Computed properties of Zr4Nb2SiCN4 (Cm)

Zr4Nb2SiCN4 was derived from Ta2NbCN2 (Pm; itself made from TaN by substitution) by replacing Ta by Zr, then rearranging the C and N atoms into a pattern of space group Cm, then replacing 50% of the C by Si in an ordered pattern.

Method
Structure relaxed by PBEsol in a DFT program.

Computing times, on virtual CPUs of a shared Intel Xeon (Granite Rapids) server
Method | k-points | One run
PBEsol | 7×7×7 | 3.5 min on 2 CPUs
r2SCAN | 7×7×7 | 7.1 min on 2 CPUs
One run is the wall time to compute the 12-atom cell from scratch, at fixed geometry with those k-points, plus any analysis of its bands, orbitals and charges, which differs between methods.

The density of states is a broadened average over interpolated bands, and can be 20% or more from the value at the Fermi level itself. The formation energy's elemental references include diamond-cubic C.

Structure
data_Zr4Nb2SiCN4
_symmetry_space_group_name_H-M 'Cm'
_symmetry_Int_Tables_number 8
_cell_length_a 10.82
_cell_length_b 6.01
_cell_length_c 5.807
_cell_angle_alpha 90
_cell_angle_beta 120.58
_cell_angle_gamma 90
loop_
_atom_site_label
_atom_site_fract_x
_atom_site_fract_y
_atom_site_fract_z
Si1 0.1454 0 0.3348
N1 0.7296 0 0.4746
C1 0.7783 0 0.0109
N2 0.3112 0 0.0065
N3 0.0121 0 0.5952
N4 0.5084 0 0.6122
Nb1 0.1723 0.253 0.7091
Zr1 0.9407 0 0.8643
Zr2 0.5328 0 0.0316
Zr3 0.3484 0.2487 0.3259

Properties
Method | Formation energy (eV/atom) | Volume per atom (Å³) | Density of states within 0.4 eV of E_F (states/eV per atom)
PBEsol | −0.921 | 13.54 | 0.45

It has no band gap in PBEsol, and the states at the Fermi level are mainly Zr d and Nb d. The machine-learned potential PET-MAD-S 1.6 has no result, as it relaxes the crystal to another structure.